Relaxed structures: YAlO3

One point defect at a time was put into YAlO3: Al-on-Y antisite (site 1 of 2); Li interstitial. The perfect cell has 40 atoms. Its lattice was held, and the atoms relaxed.

A neutral Al-on-Y antisite (site 1 of 2) in YAlO3 (R3), 40-atom cell, relaxed in PBE (VASP):
{"group": "R3", "cell": {"a": 10.397, "c": 15.804}, "sites": [["Al", "3a", 0, 0, 0.0043], ["Al", "3a", 0, 0, 0.4961], ["Al", "3a", 0, 0, 0.6767], ["Al", "9b", 0.1661, 0.8302, 0.3389], ["Al", "9b", 0.1661, 0.8298, 0.0235], ["O", "9b", 0.0018, 0.1661, 0.0693], ["O", "9b", 0.0032, 0.6767, 0.7333], ["O", "9b", 0.0375, 0.8668, 0.935], ["O", "9b", 0.0475, 0.3753, 0.9439], ["O", "9b", 0.1314, 0.6687, 0.9391], ["O", "9b", 0.1563, 0.1231, 0.5918], ["O", "9b", 0.1567, 0.0029, 0.4154], ["O", "9b", 0.1666, 0.4979, 0.3972], ["Y", "3a", 0, 0, 0.3063], ["Y", "9b", 0.0036, 0.499, 0.2892], ["Y", "9b", 0.1683, 0.3369, 0.829]]}

A neutral Li interstitial in YAlO3 (R3), 40-atom cell, spin-polarized, relaxed in PBE (VASP):
{"group": "R3", "cell": {"a": 10.397, "c": 15.804}, "sites": [["Al", "3a", 0, 0, 0.1828], ["Al", "3a", 0, 0, 0.503], ["Al", "9b", 0.1673, 0.8317, 0.8441], ["Al", "9b", 0.1678, 0.3372, 0.5193], ["Li", "3a", 0, 0, 0.3443], ["O", "9b", 0.001, 0.1662, 0.2397], ["O", "9b", 0.0011, 0.1645, 0.5591], ["O", "9b", 0.0044, 0.1734, 0.9074], ["O", "9b", 0.0052, 0.669, 0.2369], ["O", "9b", 0.0336, 0.8683, 0.4242], ["O", "9b", 0.0412, 0.3725, 0.4384], ["O", "9b", 0.1287, 0.6709, 0.443], ["O", "9b", 0.1633, 0.1252, 0.105], ["Y", "3a", 0, 0, 0.7956], ["Y", "3a", 0, 0, 0.9951], ["Y", "9b", 0.0005, 0.5, 0.791], ["Y", "9b", 0.1778, 0.357, 0.329]]}
